Relaxed structures: Nb2CoNi3

In Nb2CoNi3, one Co atom in 6 was replaced by Fe or Ru. All runs used one cell of 36 atoms, in which the atoms and the lattice relaxed.

Nb2CoNi3 (P63/mmc), spin-polarized, relaxed in r2SCAN:
{"group": "P6_3/mmc", "cell": {"a": 4.757, "c": 7.82}, "sites": [["Co", "2a", 0, 0, 0], ["Nb", "4f", "1/3", "2/3", 0.0619], ["Ni", "6h", 0.1684, 0.3368, 0.75]]}

Fe substituting for Co in Nb2CoNi3 (P63/mmc), 1 in 6, spin-polarized, relaxed in r2SCAN:
{"group": "P-31m", "cell": {"a": 8.287, "c": 7.824}, "sites": [["Co", "1b", 0, 0, 0.5], ["Co", "2c", "1/3", "2/3", 0], ["Co", "2d", "1/3", "2/3", 0.5], ["Fe", "1a", 0, 0, 0], ["Nb", "6k", 0, 0.3336, 0.4397], ["Nb", "6k", 0, 0.3377, 0.0632], ["Ni", "6k", 0, 0.1686, 0.7519], ["Ni", "12l", 0.1649, 0.4981, 0.7498]]}

Fe substituting for Co in Nb2CoNi3 (P63/mmc), 1 in 6, spin-polarized, relaxed in PBEsol:
{"group": "P-31m", "cell": {"a": 8.178, "c": 7.755}, "sites": [["Co", "1b", 0, 0, 0.5], ["Co", "2c", "1/3", "2/3", 0], ["Co", "2d", "1/3", "2/3", 0.5], ["Fe", "1a", 0, 0, 0], ["Nb", "6k", 0, 0.3328, 0.439], ["Nb", "6k", 0, 0.3348, 0.057], ["Ni", "6k", 0, 0.168, 0.7498], ["Ni", "12l", 0.1657, 0.4989, 0.7494]]}

Ru substituting for Co in Nb2CoNi3 (P63/mmc), 1 in 6, spin-polarized, relaxed in r2SCAN:
{"group": "P-31m", "cell": {"a": 8.242, "c": 7.882}, "sites": [["Co", "1b", 0, 0, 0.5], ["Co", "2c", "1/3", "2/3", 0], ["Co", "2d", "1/3", "2/3", 0.5], ["Nb", "6k", 0, 0.3336, 0.058], ["Nb", "6k", 0, 0.3355, 0.4317], ["Ni", "6k", 0, 0.1702, 0.7423], ["Ni", "12l", 0.1651, 0.4994, 0.7493], ["Ru", "1a", 0, 0, 0]]}

Ru substituting for Co in Nb2CoNi3 (P63/mmc), 1 in 6, spin-polarized, relaxed in PBEsol:
{"group": "P-31m", "cell": {"a": 8.185, "c": 7.803}, "sites": [["Co", "1b", 0, 0, 0.5], ["Co", "2c", "1/3", "2/3", 0], ["Co", "2d", "1/3", "2/3", 0.5], ["Nb", "6k", 0, 0.3339, 0.4364], ["Nb", "6k", 0, 0.3356, 0.0556], ["Ni", "6k", 0, 0.1701, 0.7426], ["Ni", "12l", 0.1656, 0.5001, 0.749], ["Ru", "1a", 0, 0, 0]]}
